Relaxed structures: SrNbNO2

In SrNbNO2, one N atom in 6 was replaced by S, Ge or As. All runs used one cell of 30 atoms, in which the atoms and the lattice relaxed.

SrNbNO2 (Ima2), relaxed in r2SCAN+D3(BJ):
{"group": "Ima2", "cell": {"a": 7.985, "b": 5.743, "c": 5.796}, "sites": [["N", "4b", 0.25, 0.7212, 0.7566], ["Nb", "4b", 0.25, 0.5129, 0.9984], ["O", "4a", 0, 0, 0.5447], ["O", "4b", 0.25, 0.2184, 0.828], ["Sr", "4a", 0, 0, 0.9995]]}

S substituting for N in SrNbNO2 (Ima2), 1 in 6, relaxed in r2SCAN:
30
Lattice="0 0.0839 5.9327 -8.0199 0 0 -4.0099 -8.7456 2.8427" pbc="T T T"
O -6.015 -1.209 0.892
N -6.015 -4.196 1.368
N -2.005 -1.575 1.372
Nb -6.015 -0.176 2.56
O -8.016 -0.038 2.578
O -4.013 -0.038 2.578
O -8.024 -5.625 2.751
O -4.006 -5.625 2.751
Sr -8.081 -2.924 2.949
Sr -3.949 -2.924 2.949
Nb -2.005 -0.088 2.91
Nb -6.015 -5.671 2.964
Nb -10.025 -5.775 3.083
O -6.015 -1.667 3.764
O -6.015 -7.386 3.867
O -2.005 -4.121 4.099
N -2.005 -1.277 4.318
N -10.025 -7.032 4.411
N -6.015 -4.487 4.41
O -8.018 -2.759 5.638
O -4.012 -2.759 5.638
Nb -6.015 -2.997 5.834
Sr -8 -5.787 5.945
Sr -4.029 -5.787 5.945
Nb -2.005 -2.775 5.929
Sr -3.832 0.003 5.894
Sr -0.178 0.003 5.894
O -6.015 -7.124 6.86
O -10.025 -4.382 7.003
S -10.025 -7.473 7.357

S substituting for N in SrNbNO2 (Ima2), 1 in 6, relaxed in PBEsol:
30
Lattice="0 0.0909 5.8719 -7.9939 0 0 -3.997 -8.677 2.8023" pbc="T T T"
O -5.995 -1.188 0.869
N -5.995 -4.173 1.35
N -1.998 -1.566 1.378
Nb -5.995 -0.152 2.529
O -7.991 -0.03 2.561
O -4 -0.03 2.561
O -8 -5.579 2.721
O -3.991 -5.579 2.721
Nb -5.995 -5.636 2.897
Sr -8.043 -2.893 2.906
Sr -3.948 -2.893 2.906
Nb -1.998 -0.075 2.869
Nb -9.992 -5.712 3.024
O -5.995 -1.662 3.743
O -5.995 -7.352 3.825
O -1.998 -4.06 4.042
N -1.998 -1.262 4.294
N -9.992 -6.97 4.375
N -5.995 -4.448 4.356
O -7.993 -2.733 5.584
O -3.997 -2.733 5.584
Nb -5.995 -2.959 5.743
Sr -3.813 0.003 5.831
Sr -0.184 0.003 5.831
Sr -7.974 -5.736 5.867
Sr -4.017 -5.736 5.867
Nb -1.998 -2.752 5.853
O -5.995 -7.042 6.8
O -9.992 -4.376 6.92
S -9.992 -7.421 7.29

S substituting for N in SrNbNO2 (Ima2), 1 in 6, relaxed in r2SCAN+D3(BJ):
30
Lattice="0 0.0884 5.8923 -8.0096 0 0 -4.0048 -8.7026 2.8161" pbc="T T T"
O -6.007 -1.197 0.878
N -6.007 -4.177 1.356
N -2.002 -1.568 1.37
Nb -6.007 -0.166 2.543
O -8.006 -0.034 2.568
O -4.009 -0.034 2.568
O -8.014 -5.603 2.732
O -4 -5.603 2.732
Nb -6.007 -5.65 2.923
Sr -8.066 -2.906 2.911
Sr -3.949 -2.906 2.911
Nb -2.002 -0.08 2.886
Nb -10.012 -5.74 3.048
O -6.007 -1.664 3.75
O -6.007 -7.357 3.857
O -2.002 -4.089 4.067
N -2.002 -1.268 4.296
N -10.012 -6.995 4.381
N -6.007 -4.464 4.371
O -8.008 -2.745 5.602
O -4.006 -2.745 5.602
Nb -6.007 -2.974 5.777
Sr -3.824 0.013 5.846
Sr -0.181 0.013 5.846
Sr -7.989 -5.754 5.885
Sr -4.026 -5.754 5.885
Nb -2.002 -2.758 5.881
O -6.007 -7.076 6.838
O -10.012 -4.37 6.958
S -10.012 -7.435 7.305

Ge substituting for N in SrNbNO2 (Ima2), 1 in 6, spin-polarized, relaxed in r2SCAN:
30
Lattice="0 0.1926 5.969 -8.0206 0 0 -4.0103 -8.8525 2.6985" pbc="T T T"
O -6.015 -1.247 0.749
N -6.015 -4.198 1.339
N -2.005 -1.594 1.266
O -8.048 -0.242 2.48
O -3.983 -0.242 2.48
O -8.006 -5.606 2.704
O -4.025 -5.606 2.704
Nb -6.015 -0.153 2.658
Nb -2.005 -0.037 2.901
Nb -10.026 -5.824 2.997
Nb -6.015 -5.624 2.992
Sr -8.112 -2.895 2.952
Sr -3.919 -2.895 2.952
O -6.015 -7.437 3.696
O -6.015 -1.733 3.786
O -2.005 -4.197 4.129
N -10.026 -7.222 4.227
N -2.005 -1.248 4.299
N -6.015 -4.494 4.431
O -8.012 -2.786 5.602
O -4.019 -2.786 5.602
Sr -7.953 -5.547 5.945
Sr -4.078 -5.547 5.945
Nb -6.015 -2.825 5.867
Nb -2.005 -2.69 5.925
Sr -3.804 0.13 5.95
Sr -0.206 0.13 5.95
O -6.015 -7.228 6.592
Ge -10.026 -7.399 7.149
O -10.026 -4.252 7.063

Ge substituting for N in SrNbNO2 (Ima2), 1 in 6, spin-polarized, relaxed in PBEsol:
30
Lattice="0 0.1796 5.8885 -8.0041 0 0 -4.002 -8.7932 2.6794" pbc="T T T"
O -6.003 -1.193 0.71
N -6.003 -4.183 1.332
N -2.001 -1.565 1.268
O -8.03 -0.247 2.459
O -3.976 -0.247 2.459
Nb -6.003 -0.19 2.578
O -7.988 -5.574 2.699
O -4.018 -5.574 2.699
Nb -2.001 -0.037 2.843
Nb -6.003 -5.596 2.939
Sr -8.108 -2.885 2.905
Sr -3.898 -2.885 2.905
Nb -10.005 -5.788 2.96
O -6.003 -7.408 3.668
O -6.003 -1.753 3.744
O -2.001 -4.149 4.098
N -10.005 -7.174 4.225
N -2.001 -1.249 4.255
N -6.003 -4.456 4.389
O -7.997 -2.764 5.552
O -4.009 -2.764 5.552
Nb -6.003 -2.824 5.758
Nb -2.001 -2.689 5.838
Sr -3.786 0.109 5.849
Sr -0.216 0.109 5.849
Sr -7.934 -5.522 5.865
Sr -4.073 -5.522 5.865
O -6.003 -7.161 6.536
O -10.005 -4.234 7.01
Ge -10.005 -7.365 7.064

Ge substituting for N in SrNbNO2 (Ima2), 1 in 6, spin-polarized, relaxed in r2SCAN+D3(BJ):
30
Lattice="0 0.1834 5.9199 -8.0125 0 0 -4.0063 -8.8127 2.6886" pbc="T T T"
O -6.009 -1.221 0.733
N -6.009 -4.18 1.334
N -2.003 -1.584 1.267
O -8.04 -0.239 2.467
O -3.979 -0.239 2.467
Nb -6.009 -0.164 2.626
O -7.998 -5.59 2.698
O -4.021 -5.59 2.698
Sr -8.107 -2.889 2.913
Sr -3.911 -2.889 2.913
Nb -2.003 -0.033 2.875
Nb -10.016 -5.798 2.978
Nb -6.009 -5.608 2.961
O -6.009 -7.413 3.697
O -6.009 -1.742 3.758
O -2.003 -4.166 4.107
N -10.016 -7.182 4.227
N -2.003 -1.245 4.271
N -6.009 -4.476 4.399
O -8.005 -2.776 5.568
O -4.014 -2.776 5.568
Nb -6.009 -2.822 5.808
Sr -7.948 -5.541 5.884
Sr -4.071 -5.541 5.884
Nb -2.003 -2.689 5.874
Sr -3.795 0.121 5.888
Sr -0.211 0.121 5.888
O -6.009 -7.186 6.582
O -10.016 -4.245 7.024
Ge -10.016 -7.376 7.105

As substituting for N in SrNbNO2 (Ima2), 1 in 6, relaxed in r2SCAN:
30
Lattice="0 0.1799 6.0611 -7.9475 0 0 -3.9737 -8.851 2.7657" pbc="T T T"
Sr -3.818 -0.036 0.033
Sr -0.156 -0.036 0.033
O -5.961 -1.298 0.839
N -1.987 -1.582 1.305
N -5.961 -4.212 1.351
O -7.96 -0.204 2.54
O -3.961 -0.204 2.54
O -7.938 -5.641 2.697
O -3.983 -5.641 2.697
Nb -5.961 -0.126 2.749
Nb -5.961 -5.646 3.046
Sr -8.028 -2.902 3.024
Sr -3.893 -2.902 3.024
Nb -1.987 -0.032 2.982
Nb -9.934 -5.829 3.073
O -5.961 -7.436 3.779
O -5.961 -1.753 3.795
N -9.934 -7.235 4.214
O -1.987 -4.24 4.221
N -1.987 -1.241 4.376
N -5.961 -4.517 4.483
O -7.94 -2.79 5.67
O -3.982 -2.79 5.67
Sr -7.913 -5.566 6.048
Sr -4.009 -5.566 6.048
Nb -5.961 -2.848 5.994
Nb -1.987 -2.677 6.046
O -5.961 -7.22 6.707
O -1.987 -4.242 7.166
As -9.934 -7.42 7.266

As substituting for N in SrNbNO2 (Ima2), 1 in 6, relaxed in PBEsol:
30
Lattice="0 0.1813 5.9772 -7.9322 0 0 -3.9661 -8.785 2.7234" pbc="T T T"
Sr -3.802 -0.046 0.016
Sr -0.164 -0.046 0.016
O -5.949 -1.269 0.819
N -5.949 -4.195 1.33
N -1.983 -1.562 1.306
O -7.946 -0.207 2.514
O -3.952 -0.207 2.514
O -7.924 -5.597 2.667
O -3.974 -5.597 2.667
Nb -5.949 -0.132 2.686
Nb -1.983 -0.022 2.924
Nb -9.915 -5.768 3.014
Nb -5.949 -5.608 2.979
Sr -8.012 -2.873 2.97
Sr -3.886 -2.873 2.97
O -5.949 -7.402 3.725
O -5.949 -1.76 3.775
N -9.915 -7.185 4.164
O -1.983 -4.181 4.173
N -1.983 -1.231 4.332
N -5.949 -4.474 4.424
O -7.928 -2.764 5.601
O -3.97 -2.764 5.601
Nb -5.949 -2.824 5.872
Nb -1.983 -2.66 5.95
Sr -7.894 -5.522 5.956
Sr -4.005 -5.522 5.956
O -5.949 -7.14 6.621
O -9.915 -4.225 7.085
As -9.915 -7.362 7.169

As substituting for N in SrNbNO2 (Ima2), 1 in 6, relaxed in r2SCAN+D3(BJ):
30
Lattice="0 0.1722 6.0081 -7.9409 0 0 -3.9705 -8.8099 2.7515" pbc="T T T"
Sr -3.808 -0.04 0.019
Sr -0.163 -0.04 0.019
O -5.956 -1.28 0.832
N -5.956 -4.195 1.341
N -1.985 -1.574 1.305
O -7.955 -0.2 2.526
O -3.957 -0.2 2.526
O -7.932 -5.622 2.685
O -3.979 -5.622 2.685
Nb -5.956 -0.133 2.718
Nb -9.926 -5.797 3.049
Nb -5.956 -5.629 3.011
Sr -8.022 -2.892 2.981
Sr -3.889 -2.892 2.981
Nb -1.985 -0.026 2.955
O -5.956 -7.411 3.775
O -5.956 -1.76 3.777
N -9.926 -7.194 4.201
O -1.985 -4.204 4.195
N -1.985 -1.236 4.346
N -5.956 -4.498 4.444
O -7.934 -2.778 5.629
O -3.977 -2.778 5.629
Nb -5.956 -2.842 5.927
Sr -7.908 -5.56 5.983
Sr -4.003 -5.56 5.983
Nb -1.985 -2.675 5.99
O -5.956 -7.176 6.692
O -1.985 -4.237 7.12
As -9.926 -7.394 7.221
